Relaxed structures: SrHN

In SrHN, every Sr atom was replaced by Ca or Ba. Each began in the structure of SrHN, and the atoms and the lattice relaxed within its symmetry.

SrHN (Pnma), relaxed in r2SCAN+D3(BJ) (our DFT code):
{"group": "Pnma", "cell": {"a": 7.49, "b": 3.935, "c": 5.538}, "sites": [["H", "4c", 0.0142, 0.25, 0.6077], ["N", "4c", 0.1152, 0.25, 0.7337], ["Sr", "4c", 0.1473, 0.25, 0.1941]]}

SrHN (Pnma), relaxed in SCAN+rVV10 (VASP):
{"group": "Pnma", "cell": {"a": 7.504, "b": 3.941, "c": 5.544}, "sites": [["H", "4c", 0.0134, 0.25, 0.6058], ["N", "4c", 0.1146, 0.25, 0.7317], ["Sr", "4c", 0.1479, 0.25, 0.1929]]}

SrHN (Pnma), relaxed in vdW-DF-cx (SIESTA):
{"group": "Pnma", "cell": {"a": 7.477, "b": 3.934, "c": 5.551}, "sites": [["H", "4c", 0.0099, 0.25, 0.6019], ["N", "4c", 0.1144, 0.25, 0.7317], ["Sr", "4c", 0.1479, 0.25, 0.1917]]}

CaHN (Pnma), relaxed in PBEsol (our DFT code):
{"group": "Pnma", "cell": {"a": 6.941, "b": 3.639, "c": 5.246}, "sites": [["Ca", "4c", 0.1483, 0.25, 0.1845], ["H", "4c", 0.0067, 0.25, 0.597], ["N", "4c", 0.1152, 0.25, 0.7338]]}

CaHN (Pnma), relaxed in vdW-DF-cx (SIESTA):
{"group": "Pnma", "cell": {"a": 6.952, "b": 3.672, "c": 5.204}, "sites": [["Ca", "4c", 0.1467, 0.25, 0.1907], ["H", "4c", 0.0012, 0.25, 0.5972], ["N", "4c", 0.1167, 0.25, 0.7294]]}

BaHN (Pnma), relaxed in PBEsol (our DFT code):
{"group": "Pnma", "cell": {"a": 7.91, "b": 4.069, "c": 6.377}, "sites": [["Ba", "4c", 0.1552, 0.25, 0.1599], ["H", "4c", 0.0572, 0.25, 0.6145], ["N", "4c", 0.0996, 0.25, 0.7702]]}

BaHN (Pnma), relaxed in r2SCAN+D3(BJ) (our DFT code):
{"group": "Pnma", "cell": {"a": 8.029, "b": 4.135, "c": 6.219}, "sites": [["Ba", "4c", 0.1521, 0.25, 0.1698], ["H", "4c", 0.0494, 0.25, 0.6113], ["N", "4c", 0.1019, 0.25, 0.7635]]}

BaHN (Pnma), relaxed in SCAN+rVV10 (VASP):
{"group": "Pnma", "cell": {"a": 8.017, "b": 4.141, "c": 6.169}, "sites": [["Ba", "4c", 0.1532, 0.25, 0.1696], ["H", "4c", 0.0436, 0.25, 0.609], ["N", "4c", 0.0985, 0.25, 0.7614]]}

BaHN (Pnma), relaxed in vdW-DF-cx (SIESTA):
{"group": "Pnma", "cell": {"a": 7.988, "b": 4.133, "c": 6.188}, "sites": [["Ba", "4c", 0.1548, 0.25, 0.169], ["H", "4c", 0.0412, 0.25, 0.6037], ["N", "4c", 0.0977, 0.25, 0.7605]]}

CaHN (Pnma), held on the lattice of SrHN, relaxed in r2SCAN (our DFT code):
{"group": "Pnma", "cell": {"a": 7.534, "b": 3.947, "c": 5.594}, "sites": [["Ca", "4c", 0.1575, 0.25, 0.1739], ["H", "4c", 0.0363, 0.25, 0.6216], ["N", "4c", 0.1356, 0.25, 0.7488]]}

CaHN (Pnma), held on the lattice of SrHN, relaxed in PBEsol (our DFT code):
{"group": "Pnma", "cell": {"a": 7.462, "b": 3.897, "c": 5.576}, "sites": [["Ca", "4c", 0.1578, 0.25, 0.1695], ["H", "4c", 0.0347, 0.25, 0.6159], ["N", "4c", 0.133, 0.25, 0.7488]]}

CaHN (Pnma), held on the lattice of SrHN, relaxed in SCAN+rVV10 (VASP):
{"group": "Pnma", "cell": {"a": 7.505, "b": 3.941, "c": 5.542}, "sites": [["Ca", "4c", 0.157, 0.25, 0.1765], ["H", "4c", 0.031, 0.25, 0.6181], ["N", "4c", 0.1324, 0.25, 0.7444]]}

CaHN (Pnma), held on the lattice of SrHN, relaxed in vdW-DF-cx (SIESTA):
{"group": "Pnma", "cell": {"a": 7.476, "b": 3.934, "c": 5.552}, "sites": [["Ca", "4c", 0.1555, 0.25, 0.1769], ["H", "4c", 0.0268, 0.25, 0.616], ["N", "4c", 0.1327, 0.25, 0.7446]]}
